Relaxed structures: MgSe

Films of MgSe with (110) faces were cut to different thicknesses. Each has the bulk's composition, and bare surfaces. The in-plane lattice was held at the bulk's, and all atoms relaxed.

The (110) surface of MgSe (Fm-3m), 3.9 Å film, relaxed in PBE (VASP):
4
Lattice="3.8918 0 0 0 5.5039 0 0 0 14.9459" pbc="T T F"
Se 1.946 0 6.294
Mg 1.946 2.752 7.055
Mg 0 0 7.891
Se 0 2.752 8.652
